Orthorhombic Ge8S2Se3Te3 from first principles

Ge8S2Se3Te3 was modelled from Pb8S2Se3Te3 (Pmm2; itself made from Pb4SSe3 by substitution) by replacing Pb by Sn, then replacing Sn by Ge.

VASP relaxed the cell in PBE, with PBE PAW potentials (S, Ge_d, Se, Te), a 500 eV cutoff, Gaussian smearing of 0.1 eV. That geometry also served for the hybrid HSE06@PBE (GPAW).

Computing times, on virtual CPUs of a shared server
Method | k-points | One run
PBE (VASP) | 7×4×3 | not given
HSE06@PBE (GPAW) | 4×2×2 | 3.2 min on 4 CPUs
One run is the wall time to compute the 16-atom cell from scratch, at fixed geometry with those k-points, plus any analysis of its bands, orbitals and charges, which differs between methods.

A machine-learned potential finds that this structure, once disturbed, distorts and gains at least 22 meV per atom. The HSE06@PBE k-mesh misses a band edge, which was reached by a step of 0.29 eV along the PBE bands. Spin-orbit coupling is left out of the properties listed below, though the crystal holds Te. The formation energy's elemental references include the S8 molecule. In PBE, the conduction edge lies off the points of symmetry and was only roughly located, which at times puts the electron mass 10% or more off.

The crystal is orthorhombic (Pmm2). Its primitive cell in extended XYZ format, in Å:
16
Lattice="0 -4.0809 0 0 0 8.1576 -11.8367 0 0" pbc="T T T"
S -5.78 0 6.125
S -5.78 0 2.033
Se -11.631 0 6.115
Se -8.677 -2.04 4.079
Se -11.631 0 2.043
Te -8.727 -2.04 0
Te -2.815 -2.04 0
Te -2.819 -2.04 4.079
Ge -9.048 0 6.036
Ge -0.011 -2.04 0
Ge -3.342 0 6.115
Ge -5.941 -2.04 0
Ge -9.048 0 2.122
Ge -0.025 -2.04 4.079
Ge -3.342 0 2.043
Ge -6.077 -2.04 4.079

Band gap (eV): PBE gives 0.32, HSE06@PBE gives 0.45
Formation energy (eV/atom): PBE gives −0.130
Volume per atom (Å³): PBE gives 24.63
Harmonic-mean electron mass (m_e): PBE gives 0.203

In PBE the gap is indirect. mBJ in the program VASP has no result, as it failed a test of convergence.

At 0 K, the machine-learned potential SevenNet-0 finds it unstable, with imaginary vibration at the zone centre (down to 142i cm⁻¹).